In2Al6As5N3 (Pm)

This crystal was derived from InGa3N4 (Pmn21; itself made from GaN by substitution) by replacing 62.5% of the N by P in an ordered pattern, then replacing P by As, then replacing Ga by Al.

Method
We optimised the atoms and lattice with plane-wave r2SCAN in our DFT code, keeping the symmetry. For comparison we relaxed it with PBEsol (our DFT code) and the machine-learned potential PET-MAD-S 1.6.

Computing times, on virtual CPUs of a shared Intel Xeon (Granite Rapids) server
Method | k-points | One run
r2SCAN (our DFT code) | 5×8×2 | 3.3 min on 2 CPUs
r2SCAN (VASP) | 5×8×2 | not given
PBEsol (our DFT code) | 5×8×2 | 3.6 min on 1 CPU
r2SCAN+D4 (our DFT code) | 5×8×2 | 2.6 min on 1 CPU
HSE06 (our DFT code) | 3×5×1 | 4.7 min on 2 CPUs
PET-MAD-S 1.6 | n/a | under 1 s on 1 CPU
One run is the wall time to compute the 16-atom cell from scratch, at fixed geometry with those k-points, plus any analysis of its bands, orbitals and charges, which differs between methods.

Structure
The crystal is monoclinic (Pm). Its primitive cell in extended XYZ format, in Å:
16
Lattice="-0.0153 0 -6.2323 0 3.6771 0 12.8084 0 0.0062" pbc="T T T"
As 6.09 1.839 -4.003
As 6.769 0 -0.936
As 2.386 0 -3.977
As 0.592 0 -0.797
As 10.304 1.839 -0.871
N 3.702 1.839 -0.585
N 12.025 1.839 -3.914
N 9.312 0 -3.738
Al 5.52 1.839 -0.119
Al 7.458 0 -3.251
Al 2.936 0 -0.153
Al 12.33 1.839 -5.838
Al 0.021 0 -3.279
Al 10.173 1.839 -3.355
In 3.752 1.839 -2.809
In 8.989 0 -5.95

In has 3 As at 2.53 to 2.63 and 1 N at 2.22 to 2.24 Å.

Properties
Formation energy (eV/atom): r2SCAN gives −0.562, PBEsol gives −0.427, PET-MAD-S 1.6 gives −0.550
Volume per atom (Å³): r2SCAN gives 18.35, PBEsol gives 18.23, PET-MAD-S 1.6 gives 18.31
Bulk modulus (GPa): PET-MAD-S 1.6 gives 93

It has no band gap in r2SCAN.

Stability
At 0 K, PET-MAD-S 1.6 finds no imaginary vibration in a supercell of 64 atoms.